Relaxed structures: YCd2SbO6

In YCd2SbO6, every Cd atom was replaced by Mg, Ca or Zn. Each began in the structure of YCd2SbO6, and the atoms and the lattice relaxed within its symmetry.

YMg2SbO6 (R3), relaxed in r2SCAN+D3(BJ):
{"group": "R3", "cell": {"a": 5.296, "c": 14.273}, "sites": [["Mg", "3a", 0, 0, 0.206], ["Mg", "3a", 0, 0, 0.7135], ["O", "9b", 0.0067, 0.3553, 0.7748], ["O", "9b", 0.0616, 0.693, 0.2671], ["Sb", "3a", 0, 0, 0.5073], ["Y", "3a", 0, 0, 0.9932]]}

YCa2SbO6 (R3), relaxed in PBEsol:
{"group": "R3", "cell": {"a": 5.669, "c": 14.405}, "sites": [["Ca", "3a", 0, 0, 0.2247], ["Ca", "3a", 0, 0, 0.727], ["O", "9b", 0.0368, 0.6243, 0.2607], ["O", "9b", 0.0686, 0.3389, 0.1017], ["Sb", "3a", 0, 0, 0.5062], ["Y", "3a", 0, 0, 0.0003]]}

YCa2SbO6 (R3), relaxed in r2SCAN+D3(BJ):
{"group": "R3", "cell": {"a": 5.674, "c": 14.332}, "sites": [["Ca", "3a", 0, 0, 0.2715], ["Ca", "3a", 0, 0, 0.7733], ["O", "9b", 0.0085, 0.4048, 0.232], ["O", "9b", 0.0812, 0.7106, 0.0735], ["Sb", "3a", 0, 0, 0.4938], ["Y", "3a", 0, 0, 0.9994]]}

YZn2SbO6 (R3), relaxed in r2SCAN:
{"group": "R3", "cell": {"a": 5.339, "c": 14.465}, "sites": [["O", "9b", 0.0226, 0.3372, 0.1039], ["O", "9b", 0.0502, 0.6796, 0.2615], ["Sb", "3a", 0, 0, 0.5075], ["Y", "3a", 0, 0, 0.9988], ["Zn", "3a", 0, 0, 0.2164], ["Zn", "3a", 0, 0, 0.7267]]}

YZn2SbO6 (R3), relaxed in r2SCAN+D3(BJ):
{"group": "R3", "cell": {"a": 5.325, "c": 14.385}, "sites": [["O", "9b", 0.0216, 0.3361, 0.1042], ["O", "9b", 0.0518, 0.6811, 0.2622], ["Sb", "3a", 0, 0, 0.5073], ["Y", "3a", 0, 0, 0.9984], ["Zn", "3a", 0, 0, 0.2157], ["Zn", "3a", 0, 0, 0.7247]]}

YMg2SbO6 (R3), held on the lattice of YCd2SbO6, relaxed in r2SCAN:
{"group": "R3", "cell": {"a": 5.599, "c": 14.551}, "sites": [["Mg", "3a", 0, 0, 0.211], ["Mg", "3a", 0, 0, 0.7142], ["O", "9b", 0, 0.3619, 0.774], ["O", "9b", 0.0568, 0.6764, 0.2651], ["Sb", "3a", 0, 0, 0.5073], ["Y", "3a", 0, 0, 0.9955]]}

YMg2SbO6 (R3), held on the lattice of YCd2SbO6, relaxed in PBEsol:
{"group": "R3", "cell": {"a": 5.584, "c": 14.547}, "sites": [["Mg", "3a", 0, 0, 0.2856], ["Mg", "3a", 0, 0, 0.7893], ["O", "9b", 0.0083, 0.7215, 0.4011], ["O", "9b", 0.0307, 0.3364, 0.5597], ["Sb", "3a", 0, 0, 0.4928], ["Y", "3a", 0, 0, 0.0043]]}

YMg2SbO6 (R3), held on the lattice of YCd2SbO6, relaxed in r2SCAN+D3(BJ):
{"group": "R3", "cell": {"a": 5.587, "c": 14.476}, "sites": [["Mg", "3a", 0, 0, 0.2111], ["Mg", "3a", 0, 0, 0.7143], ["O", "9b", 0.0003, 0.3613, 0.7739], ["O", "9b", 0.0571, 0.6773, 0.2653], ["Sb", "3a", 0, 0, 0.5072], ["Y", "3a", 0, 0, 0.9952]]}
